Relaxed structures: TiPtSe4

In TiPtSe4, every Ti atom was replaced by Zr or Hf. Each began in the structure of TiPtSe4, and the atoms and the lattice relaxed within its symmetry.

HfPtSe4 (C2/m), held on the lattice of TiPtSe4, relaxed in PBE+D3(BJ) (VASP):
{"group": "C2/m", "cell": {"a": 12.734, "b": 3.617, "c": 6.076, "beta": 116.94}, "sites": [["Hf", "2d", 0, 0.5, 0.5], ["Pt", "2a", 0, 0, 0], ["Se", "4i", 0.1367, 0.5, 0.9834], ["Se", "4i", 0.1397, 0, 0.4625]]}
